Relaxed structures: GaNbO4

In GaNbO4, a fraction x of the Nb atoms was replaced by Ta. Every composition used one cell of 24 atoms with 4 of these sites, and the atoms and the lattice relaxed.

GaTaO4 (I-4m2), relaxed in PBEsol:
{"group": "I-4m2", "cell": {"a": 3.82, "c": 10.021}, "sites": [["Ga", "2a", 0, 0, 0], ["O", "4e", 0, 0, 0.2076], ["O", "4f", 0, 0.5, 0.05], ["Ta", "2c", 0, 0.5, 0.25]]}
